Computed properties of BaSrAg2Au2Sn2Se8 (P2)

BaSrAg2Au2Sn2Se8 was built from BaAgAuSnSe4 (C2) by replacing 50% of the Ba by Sr in an ordered pattern.

VASP relaxed the cell in HSE06, with PBE PAW potentials (Se, Sr_sv, Ag, Sn_d, Ba_sv_GW, Au), a 520 eV cutoff, Gaussian smearing of 0.02 eV, 25% exact exchange screened at 0.2 1/Å, and energies, forces and stresses corrected to twice the k-points along each axis by r2SCAN's change. A copy was also relaxed with r2SCAN (VASP) and the machine-learned potential PET-OMat-S.

Computing times, on virtual CPUs of a shared AMD EPYC server
Method | k-points | One run
HSE06 (VASP) | 2×2×2 | not given
r2SCAN (VASP) | 4×4×3 | not given
mBJ (VASP) | 4×4×3 | not given
TASK (GPAW) | 4×4×3 | 14 min on 8 CPUs
PBE0 (VASP) | 2×2×2 | not given
PET-OMat-S | n/a | under 1 s on 1 CPU
One run is the wall time to compute the 16-atom cell from scratch, at fixed geometry with those k-points, plus any analysis of its bands, orbitals and charges, which differs between methods. Semilocal runs correct the energies, forces and stresses of HSE06 (VASP) for a coarse k-mesh, and a single run's time leaves them out.

The HSE06 k-mesh is coarse, which can put its gap about 0.05 eV off.

The crystal is monoclinic (P2). Its primitive cell in fractional coordinates:
a, b, c = 7.013, 8.038, 8.251 Å; α, β, γ = 90°, 90°, 86.31°
Se 0.2012 0.6741 0.1427
Se 0.7059 0.1804 0.65
Se 0.7988 0.3259 0.1427
Se 0.2941 0.8196 0.65
Se 0.2832 0.1844 0.0044
Se 0.7886 0.6775 0.5166
Se 0.7168 0.8156 0.0044
Se 0.2114 0.3225 0.5166
Ag 0 0 0.0027
Ag 0.5 0.5 0.5058
Sn 0 0.5 0.3288
Sn 0.5 0 0.826
Sr 0 0.5 0.8291
Ba 0.5 0 0.3275
Au 0.5 0.5 0.1466
Au 0 0 0.6456

Method | Band gap (eV) | Formation energy (eV/atom) | Volume per atom (Å³) | Bulk modulus (GPa)
HSE06 | 1.23 | −0.813 | 29.01 | n/a
r2SCAN | 0.58 | −0.821 | 28.59 | n/a
PET-OMat-S | n/a | −0.705 | 29.32 | 26

PBE0 typically makes a semiconductor's gap 0.5 eV too wide. The hybrid PBE0 in the program VASP disagrees on the band gap, giving 1.87 eV. PBEsol in the program GPAW disagrees on the band gap, giving 0.00 eV.

At 0 K, PET-OMat-S finds no imaginary vibration at the zone centre.